Crystal record: Nb8C7N (P-3m1)

This crystal was derived from NbN (P63/mmc) by replacing 87.5% of the N by C in an ordered pattern.

How was it computed?
VASP relaxed the cell in PBE, with PBE PAW potentials (C, N, Nb_sv), a 520 eV cutoff, Gaussian smearing of 0.1 eV. A copy was also relaxed with the machine-learned potential SevenNet-0.

Computing times, on virtual CPUs of a shared server
Method | k-points | One run
PBE (VASP) | 5×6×6 | 4.7 min on 1 CPU
SevenNet-0 | n/a | under 1 s on 1 CPU
One run is the wall time to compute the 16-atom cell from scratch, at fixed geometry with those k-points, plus any analysis of its bands, orbitals and charges, which differs between methods.

The density of states is a broadened average over interpolated bands, and can be 20% or more from the value at the Fermi level itself. The formation energy's elemental references include diamond-cubic C.

What does the calculation predict?
Method | Formation energy (eV/atom) | Volume per atom (Å³) | Bulk modulus (GPa) | Density of states within 0.4 eV of E_F (states/eV per atom)
PBE | −0.606 | 11.17 | n/a | 0.46
SevenNet-0 | −0.511 | 11.36 | 293 | n/a

It has no band gap in PBE, and the states at the Fermi level are mainly Nb d.

What is known of its stability?
At 0 K, SevenNet-0 finds no imaginary vibration in a supercell of 32 atoms. Its PBE energy of mixing from NbN and NbC in the P63/mmc structure is −8 meV/atom.

Where are the atoms?
{"space_group": "P-3m1 (No. 164)", "abc_angstrom": [6.197, 6.197, 5.373], "angles": [90, 90, 120], "sites": [["C", "3f", 0, 0.5, 0.5], ["C", "1b", 0, 0, 0.5], ["C", "3e", 0, 0.5, 0], ["N", "1a", 0, 0, 0], ["Nb", "6i", 0.3346, 0.1673, 0.2545], ["Nb", "2d", 0.3333, 0.6667, 0.2468]]}